Relaxed structures: SrMg2P2

In SrMg2P2, every P atom was replaced by As or Sb. Each began in the structure of SrMg2P2, and the atoms and the lattice relaxed within its symmetry.

SrMg2P2 (P-3m1), relaxed in B3LYP (VASP):
{"group": "P-3m1", "cell": {"a": 4.322, "c": 7.319}, "sites": [["Mg", "2d", "1/3", "2/3", 0.3715], ["P", "2d", "1/3", "2/3", 0.7325], ["Sr", "1a", 0, 0, 0]]}

SrMg2As2 (P-3m1), relaxed in B3LYP (VASP):
{"group": "P-3m1", "cell": {"a": 4.448, "c": 7.497}, "sites": [["As", "2d", "1/3", "2/3", 0.7354], ["Mg", "2d", "1/3", "2/3", 0.3718], ["Sr", "1a", 0, 0, 0]]}

SrMg2Sb2 (P-3m1), relaxed in LDA (VASP):
{"group": "P-3m1", "cell": {"a": 4.657, "c": 7.667}, "sites": [["Mg", "2d", "1/3", "2/3", 0.3712], ["Sb", "2d", "1/3", "2/3", 0.7467], ["Sr", "1a", 0, 0, 0]]}

SrMg2Sb2 (P-3m1), relaxed in B3LYP (VASP):
{"group": "P-3m1", "cell": {"a": 4.759, "c": 7.97}, "sites": [["Mg", "2d", "1/3", "2/3", 0.3724], ["Sb", "2d", "1/3", "2/3", 0.7397], ["Sr", "1a", 0, 0, 0]]}

SrMg2Sb2 (P-3m1), relaxed in HSE06 (VASP):
{"group": "P-3m1", "cell": {"a": 4.72, "c": 7.845}, "sites": [["Mg", "2d", "1/3", "2/3", 0.3721], ["Sb", "2d", "1/3", "2/3", 0.7421], ["Sr", "1a", 0, 0, 0]]}

SrMg2As2 (P-3m1), held on the lattice of SrMg2P2, relaxed in r2SCAN (VASP):
{"group": "P-3m1", "cell": {"a": 4.294, "c": 7.256}, "sites": [["As", "2d", "1/3", "2/3", 0.7393], ["Mg", "2d", "1/3", "2/3", 0.3719], ["Sr", "1a", 0, 0, 0]]}

SrMg2As2 (P-3m1), held on the lattice of SrMg2P2, relaxed in PBEsol (Quantum ESPRESSO):
{"group": "P-3m1", "cell": {"a": 4.276, "c": 7.17}, "sites": [["As", "2d", "1/3", "2/3", 0.7439], ["Mg", "2d", "1/3", "2/3", 0.3711], ["Sr", "1a", 0, 0, 0]]}

SrMg2As2 (P-3m1), held on the lattice of SrMg2P2, relaxed in LDA (VASP):
{"group": "P-3m1", "cell": {"a": 4.242, "c": 7.102}, "sites": [["As", "2d", "1/3", "2/3", 0.7439], ["Mg", "2d", "1/3", "2/3", 0.3708], ["Sr", "1a", 0, 0, 0]]}

SrMg2As2 (P-3m1), held on the lattice of SrMg2P2, relaxed in B3LYP (VASP):
{"group": "P-3m1", "cell": {"a": 4.322, "c": 7.318}, "sites": [["As", "2d", "1/3", "2/3", 0.738], ["Mg", "2d", "1/3", "2/3", 0.3717], ["Sr", "1a", 0, 0, 0]]}

SrMg2As2 (P-3m1), held on the lattice of SrMg2P2, relaxed in HSE06 (VASP):
{"group": "P-3m1", "cell": {"a": 4.291, "c": 7.241}, "sites": [["As", "2d", "1/3", "2/3", 0.7401], ["Mg", "2d", "1/3", "2/3", 0.3717], ["Sr", "1a", 0, 0, 0]]}
